Relaxed structures: VRh3

Films of VRh3 with (0001) faces were cut to different thicknesses. Each has the bulk's composition, and bare surfaces. The in-plane lattice was held at the bulk's, and all atoms relaxed.

VRh3 (P63/mmc), relaxed in r2SCAN+rVV10:
{"group": "P6_3/mmc", "cell": {"a": 5.363, "c": 4.27}, "sites": [["Rh", "6h", 0.1674, 0.3348, 0.75], ["V", "2c", "1/3", "2/3", 0.25]]}

The (0001) surface of VRh3 (P63/mmc), 6.4 Å film, relaxed in r2SCAN:
12
Lattice="5.3786 0 0 -2.6893 4.658 0 0 0 17.2646" pbc="T T F"
Rh 0 1.601 6.52
Rh -1.303 3.858 6.52
Rh 1.303 3.858 6.52
V 2.689 1.553 6.673
Rh 1.329 0.767 8.632
Rh 4.05 0.767 8.632
V 0 3.105 8.632
Rh 2.689 3.124 8.632
V 2.689 1.553 10.592
Rh 0 1.601 10.744
Rh -1.303 3.858 10.744
Rh 1.303 3.858 10.744

The (0001) surface of VRh3 (P63/mmc), 6.4 Å film, relaxed in PBEsol:
12
Lattice="5.3496 0 0 -2.6748 4.6329 0 0 0 17.2646" pbc="T T F"
Rh 0 1.589 6.531
Rh -1.298 3.838 6.531
Rh 1.298 3.838 6.531
V 2.675 1.544 6.666
Rh 1.323 0.764 8.632
Rh 4.027 0.764 8.632
V 0 3.089 8.632
Rh 2.675 3.105 8.632
V 2.675 1.544 10.599
Rh 0 1.589 10.733
Rh -1.298 3.838 10.733
Rh 1.298 3.838 10.733

The (0001) surface of VRh3 (P63/mmc), 6.4 Å film, relaxed in r2SCAN+rVV10:
12
Lattice="5.3629 0 0 -2.6815 4.6444 0 0 0 17.2646" pbc="T T F"
Rh 0 1.594 6.523
Rh -1.301 3.847 6.523
Rh 1.301 3.847 6.523
V 2.681 1.548 6.669
Rh 1.325 0.765 8.632
Rh 4.037 0.765 8.632
V 0 3.096 8.632
Rh 2.681 3.114 8.632
V 2.681 1.548 10.596
Rh 0 1.594 10.741
Rh -1.301 3.847 10.741
Rh 1.301 3.847 10.741

The (0001) surface of VRh3 (P63/mmc), 8.5 Å film, relaxed in r2SCAN:
16
Lattice="5.3786 0 0 -2.6893 4.658 0 0 0 19.3968" pbc="T T F"
Rh 0 1.588 6.512
Rh -1.314 3.864 6.512
Rh 1.314 3.864 6.512
V 2.689 1.553 6.669
Rh 1.344 0.776 8.625
Rh 4.035 0.776 8.625
V 0 3.105 8.557
Rh 2.689 3.106 8.625
Rh 0 1.552 10.772
V 2.689 1.553 10.839
Rh -1.346 3.882 10.772
Rh 1.346 3.882 10.772
V 0 3.105 12.727
Rh 1.375 0.794 12.885
Rh 4.004 0.794 12.885
Rh 2.689 3.07 12.885

The (0001) surface of VRh3 (P63/mmc), 8.5 Å film, relaxed in PBEsol:
16
Lattice="5.3496 0 0 -2.6748 4.6329 0 0 0 19.3968" pbc="T T F"
Rh 0 1.577 6.527
Rh -1.309 3.844 6.527
Rh 1.309 3.844 6.527
V 2.675 1.544 6.669
Rh 1.336 0.771 8.629
Rh 4.014 0.771 8.629
V 0 3.089 8.572
Rh 2.675 3.09 8.629
Rh 0 1.543 10.767
V 2.675 1.544 10.825
Rh -1.339 3.862 10.767
Rh 1.339 3.862 10.767
V 0 3.089 12.728
Rh 1.366 0.789 12.87
Rh 3.984 0.789 12.87
Rh 2.675 3.056 12.87

The (0001) surface of VRh3 (P63/mmc), 8.5 Å film, relaxed in r2SCAN+rVV10:
16
Lattice="5.3629 0 0 -2.6815 4.6444 0 0 0 19.3968" pbc="T T F"
Rh 0 1.582 6.518
Rh -1.312 3.854 6.518
Rh 1.312 3.854 6.518
V 2.681 1.548 6.67
Rh 1.34 0.774 8.628
Rh 4.023 0.774 8.628
V 0 3.096 8.563
Rh 2.681 3.097 8.628
Rh 0 1.547 10.769
V 2.681 1.548 10.833
Rh -1.342 3.871 10.769
Rh 1.342 3.871 10.769
V 0 3.096 12.727
Rh 1.37 0.791 12.879
Rh 3.993 0.791 12.879
Rh 2.681 3.063 12.879

The (0001) surface of VRh3 (P63/mmc), 10.7 Å film, relaxed in r2SCAN:
20
Lattice="5.3786 0 0 -2.6893 4.658 0 0 0 21.5291" pbc="T T F"
Rh 0 1.588 6.511
Rh -1.314 3.864 6.511
Rh 1.314 3.864 6.511
V 2.689 1.553 6.683
Rh 1.336 0.772 8.628
Rh 4.042 0.772 8.628
V 0 3.105 8.553
Rh 2.689 3.115 8.628
Rh 0 1.574 10.765
V 2.689 1.553 10.765
Rh -1.326 3.871 10.765
Rh 1.326 3.871 10.765
Rh 1.336 0.772 12.901
Rh 4.042 0.772 12.901
Rh 2.689 3.115 12.901
V 0 3.105 12.976
V 2.689 1.553 14.846
Rh 0 1.588 15.018
Rh -1.314 3.864 15.018
Rh 1.314 3.864 15.018

The (0001) surface of VRh3 (P63/mmc), 10.7 Å film, relaxed in PBEsol:
20
Lattice="5.3496 0 0 -2.6748 4.6329 0 0 0 21.5291" pbc="T T F"
Rh 0 1.578 6.53
Rh -1.309 3.844 6.53
Rh 1.309 3.844 6.53
V 2.675 1.544 6.684
Rh 1.33 0.768 8.636
Rh 4.02 0.768 8.636
V 0 3.089 8.569
Rh 2.675 3.097 8.636
V 2.675 1.544 10.765
Rh 0 1.563 10.765
Rh -1.322 3.852 10.765
Rh 1.322 3.852 10.765
Rh 1.33 0.768 12.893
Rh 4.02 0.768 12.893
Rh 2.675 3.097 12.893
V 0 3.089 12.96
V 2.675 1.544 14.845
Rh 0 1.578 15
Rh -1.309 3.844 15
Rh 1.309 3.844 15

The (0001) surface of VRh3 (P63/mmc), 10.7 Å film, relaxed in r2SCAN+rVV10:
20
Lattice="5.3629 0 0 -2.6815 4.6444 0 0 0 21.5291" pbc="T T F"
Rh 0 1.582 6.519
Rh -1.311 3.853 6.519
Rh 1.311 3.853 6.519
V 2.681 1.548 6.684
Rh 1.333 0.769 8.633
Rh 4.03 0.769 8.633
V 0 3.096 8.561
Rh 2.681 3.106 8.633
V 2.681 1.548 10.765
Rh 0 1.568 10.765
Rh -1.323 3.86 10.765
Rh 1.323 3.86 10.765
Rh 1.333 0.769 12.896
Rh 4.03 0.769 12.896
Rh 2.681 3.106 12.896
V 0 3.096 12.968
V 2.681 1.548 14.845
Rh 0 1.582 15.01
Rh -1.311 3.853 15.01
Rh 1.311 3.853 15.01

The (0001) surface of VRh3 (P63/mmc), 12.8 Å film, relaxed in r2SCAN:
24
Lattice="5.3786 0 0 -2.6893 4.658 0 0 0 23.6614" pbc="T T F"
Rh 0 1.588 6.505
Rh -1.314 3.864 6.505
Rh 1.314 3.864 6.505
V 2.689 1.553 6.674
Rh 1.339 0.773 8.622
Rh 4.039 0.773 8.622
V 0 3.105 8.556
Rh 2.689 3.112 8.622
Rh 0 1.564 10.764
V 2.689 1.553 10.771
Rh -1.335 3.876 10.764
Rh 1.335 3.876 10.764
Rh 1.354 0.782 12.898
Rh 4.024 0.782 12.898
V 0 3.105 12.891
Rh 2.689 3.094 12.898
Rh 0 1.546 15.039
Rh -1.35 3.885 15.039
Rh 1.35 3.885 15.039
V 2.689 1.553 15.106
V 0 3.105 16.987
Rh 1.376 0.794 17.157
Rh 4.003 0.794 17.157
Rh 2.689 3.07 17.157

The (0001) surface of VRh3 (P63/mmc), 12.8 Å film, relaxed in PBEsol:
24
Lattice="5.3496 0 0 -2.6748 4.6329 0 0 0 23.6614" pbc="T T F"
Rh 0 1.578 6.529
Rh -1.308 3.844 6.529
Rh 1.308 3.844 6.529
V 2.675 1.544 6.68
Rh 1.332 0.769 8.635
Rh 4.018 0.769 8.635
V 0 3.089 8.577
Rh 2.675 3.095 8.635
V 2.675 1.544 10.769
Rh 0 1.554 10.767
Rh -1.329 3.856 10.767
Rh 1.329 3.856 10.767
Rh 1.346 0.777 12.894
Rh 4.004 0.777 12.894
V 0 3.089 12.892
Rh 2.675 3.079 12.894
Rh 0 1.538 15.027
Rh -1.343 3.864 15.027
Rh 1.343 3.864 15.027
V 2.675 1.544 15.084
V 0 3.089 16.981
Rh 1.366 0.789 17.133
Rh 3.983 0.789 17.133
Rh 2.675 3.055 17.133

The (0001) surface of VRh3 (P63/mmc), 12.8 Å film, relaxed in r2SCAN+rVV10:
24
Lattice="5.3629 0 0 -2.6815 4.6444 0 0 0 23.6614" pbc="T T F"
Rh 0 1.583 6.516
Rh -1.311 3.853 6.516
Rh 1.311 3.853 6.516
V 2.681 1.548 6.678
Rh 1.336 0.771 8.63
Rh 4.027 0.771 8.63
V 0 3.096 8.567
Rh 2.681 3.102 8.63
V 2.681 1.548 10.771
Rh 0 1.559 10.766
Rh -1.331 3.865 10.766
Rh 1.331 3.865 10.766
Rh 1.35 0.779 12.895
Rh 4.013 0.779 12.895
V 0 3.096 12.89
Rh 2.681 3.086 12.895
Rh 0 1.542 15.032
Rh -1.346 3.873 15.032
Rh 1.346 3.873 15.032
V 2.681 1.548 15.094
V 0 3.096 16.983
Rh 1.371 0.791 17.145
Rh 3.992 0.791 17.145
Rh 2.681 3.062 17.145
